Relaxed structures: K2CdPbO4

In K2CdPbO4, every Cd atom was replaced by Ca, Zn or Hg. Each began in the structure of K2CdPbO4, and the atoms and the lattice relaxed within its symmetry.

K2CdPbO4 (P2/m), relaxed in HSE06 (our DFT code):
{"group": "P2/m", "cell": {"a": 5.886, "b": 3.418, "c": 6.418, "beta": 107.63}, "sites": [["Cd", "1g", 0.5, 0, 0.5], ["K", "1a", 0, 0, 0], ["K", "1e", 0.5, 0.5, 0], ["O", "2m", 0.2183, 0, 0.6941], ["O", "2n", 0.2448, 0.5, 0.3143], ["Pb", "1f", 0, 0.5, 0.5]]}

K2CdPbO4 (P2/m), relaxed in HISS+SOC (our DFT code):
{"group": "P2/m", "cell": {"a": 5.839, "b": 3.391, "c": 6.376, "beta": 107.58}, "sites": [["Cd", "1g", 0.5, 0, 0.5], ["K", "1a", 0, 0, 0], ["K", "1e", 0.5, 0.5, 0], ["O", "2m", 0.2172, 0, 0.6924], ["O", "2n", 0.2436, 0.5, 0.3159], ["Pb", "1f", 0, 0.5, 0.5]]}

K2CdPbO4 (P2/m), relaxed in LDA (CP2K):
{"group": "P2/m", "cell": {"a": 5.848, "b": 3.356, "c": 6.251, "beta": 108.14}, "sites": [["Cd", "1g", 0.5, 0, 0.5], ["K", "1a", 0, 0, 0], ["K", "1e", 0.5, 0.5, 0], ["O", "2m", 0.2182, 0, 0.6992], ["O", "2n", 0.2453, 0.5, 0.3092], ["Pb", "1f", 0, 0.5, 0.5]]}

K2CaPbO4 (P2/m), relaxed in PBEsol (our DFT code):
{"group": "P2/m", "cell": {"a": 5.898, "b": 3.449, "c": 6.427, "beta": 107.77}, "sites": [["Ca", "1g", 0.5, 0, 0.5], ["K", "1a", 0, 0, 0], ["K", "1e", 0.5, 0.5, 0], ["O", "2m", 0.2224, 0, 0.6986], ["O", "2n", 0.2472, 0.5, 0.3113], ["Pb", "1f", 0, 0.5, 0.5]]}

K2CaPbO4 (P2/m), relaxed in HISS+SOC (our DFT code):
{"group": "P2/m", "cell": {"a": 5.875, "b": 3.424, "c": 6.431, "beta": 107.72}, "sites": [["Ca", "1g", 0.5, 0, 0.5], ["K", "1a", 0, 0, 0], ["K", "1e", 0.5, 0.5, 0], ["O", "2m", 0.2167, 0, 0.6935], ["O", "2n", 0.2407, 0.5, 0.3162], ["Pb", "1f", 0, 0.5, 0.5]]}

K2ZnPbO4 (P2/m), relaxed in PBEsol (our DFT code):
{"group": "P2/m", "cell": {"a": 5.601, "b": 3.347, "c": 6.303, "beta": 106.84}, "sites": [["K", "1a", 0, 0, 0], ["K", "1e", 0.5, 0.5, 0], ["O", "2m", 0.2379, 0, 0.6924], ["O", "2n", 0.2684, 0.5, 0.3168], ["Pb", "1f", 0, 0.5, 0.5], ["Zn", "1g", 0.5, 0, 0.5]]}

K2ZnPbO4 (P2/m), relaxed in r2SCAN (our DFT code):
{"group": "P2/m", "cell": {"a": 5.592, "b": 3.352, "c": 6.343, "beta": 106.67}, "sites": [["K", "1a", 0, 0, 0], ["K", "1e", 0.5, 0.5, 0], ["O", "2m", 0.2373, 0, 0.6902], ["O", "2n", 0.2672, 0.5, 0.3177], ["Pb", "1f", 0, 0.5, 0.5], ["Zn", "1g", 0.5, 0, 0.5]]}

K2ZnPbO4 (P2/m), relaxed in HISS+SOC (our DFT code):
{"group": "P2/m", "cell": {"a": 5.545, "b": 3.32, "c": 6.311, "beta": 106.55}, "sites": [["K", "1a", 0, 0, 0], ["K", "1e", 0.5, 0.5, 0], ["O", "2m", 0.2326, 0, 0.687], ["O", "2n", 0.2632, 0.5, 0.3204], ["Pb", "1f", 0, 0.5, 0.5], ["Zn", "1g", 0.5, 0, 0.5]]}

K2HgPbO4 (P2/m), unstable to distortion according to a learned potential, relaxed in PBEsol (our DFT code):
{"group": "P2/m", "cell": {"a": 6.107, "b": 3.42, "c": 6.416, "beta": 109.8}, "sites": [["Hg", "1g", 0.5, 0, 0.5], ["K", "1a", 0, 0, 0], ["K", "1e", 0.5, 0.5, 0], ["O", "2m", 0.2102, 0, 0.7049], ["O", "2n", 0.2413, 0.5, 0.3138], ["Pb", "1f", 0, 0.5, 0.5]]}

K2HgPbO4 (P2/m), unstable to distortion according to a learned potential, relaxed in r2SCAN (our DFT code):
{"group": "P2/m", "cell": {"a": 6.113, "b": 3.424, "c": 6.447, "beta": 109.5}, "sites": [["Hg", "1g", 0.5, 0, 0.5], ["K", "1a", 0, 0, 0], ["K", "1e", 0.5, 0.5, 0], ["O", "2m", 0.2089, 0, 0.7025], ["O", "2n", 0.2398, 0.5, 0.3144], ["Pb", "1f", 0, 0.5, 0.5]]}

K2HgPbO4 (P2/m), unstable to distortion according to a learned potential, relaxed in HISS+SOC (our DFT code):
{"group": "P2/m", "cell": {"a": 6.06, "b": 3.376, "c": 6.431, "beta": 109.8}, "sites": [["Hg", "1g", 0.5, 0, 0.5], ["K", "1a", 0, 0, 0], ["K", "1e", 0.5, 0.5, 0], ["O", "2m", 0.2055, 0, 0.699], ["O", "2n", 0.2393, 0.5, 0.322], ["Pb", "1f", 0, 0.5, 0.5]]}

K2HgPbO4 (P2/m), unstable to distortion according to a learned potential, relaxed in LDA (CP2K):
{"group": "P2/m", "cell": {"a": 6.05, "b": 3.359, "c": 6.285, "beta": 109.92}, "sites": [["Hg", "1g", 0.5, 0, 0.5], ["K", "1a", 0, 0, 0], ["K", "1e", 0.5, 0.5, 0], ["O", "2m", 0.2085, 0, 0.7051], ["O", "2n", 0.2386, 0.5, 0.3125], ["Pb", "1f", 0, 0.5, 0.5]]}

K2ZnPbO4 (P2/m), held on the lattice of K2CdPbO4, relaxed in HSE06 (our DFT code):
{"group": "P2/m", "cell": {"a": 5.886, "b": 3.418, "c": 6.418, "beta": 107.63}, "sites": [["K", "1a", 0, 0, 0], ["K", "1e", 0.5, 0.5, 0], ["O", "2m", 0.2244, 0, 0.6889], ["O", "2n", 0.2655, 0.5, 0.3294], ["Pb", "1f", 0, 0.5, 0.5], ["Zn", "1g", 0.5, 0, 0.5]]}

K2ZnPbO4 (P2/m), held on the lattice of K2CdPbO4, relaxed in PBEsol (our DFT code):
{"group": "P2/m", "cell": {"a": 5.889, "b": 3.42, "c": 6.367, "beta": 107.82}, "sites": [["K", "1a", 0, 0, 0], ["K", "1e", 0.5, 0.5, 0], ["O", "2m", 0.2291, 0, 0.6924], ["O", "2n", 0.2697, 0.5, 0.3265], ["Pb", "1f", 0, 0.5, 0.5], ["Zn", "1g", 0.5, 0, 0.5]]}

K2ZnPbO4 (P2/m), held on the lattice of K2CdPbO4, relaxed in r2SCAN (our DFT code):
{"group": "P2/m", "cell": {"a": 5.891, "b": 3.425, "c": 6.406, "beta": 107.63}, "sites": [["K", "1a", 0, 0, 0], ["K", "1e", 0.5, 0.5, 0], ["O", "2m", 0.2285, 0, 0.6902], ["O", "2n", 0.2683, 0.5, 0.3271], ["Pb", "1f", 0, 0.5, 0.5], ["Zn", "1g", 0.5, 0, 0.5]]}

K2ZnPbO4 (P2/m), held on the lattice of K2CdPbO4, relaxed in HISS+SOC (our DFT code):
{"group": "P2/m", "cell": {"a": 5.84, "b": 3.391, "c": 6.377, "beta": 107.58}, "sites": [["K", "1a", 0, 0, 0], ["K", "1e", 0.5, 0.5, 0], ["O", "2m", 0.2229, 0, 0.6874], ["O", "2n", 0.2641, 0.5, 0.3309], ["Pb", "1f", 0, 0.5, 0.5], ["Zn", "1g", 0.5, 0, 0.5]]}
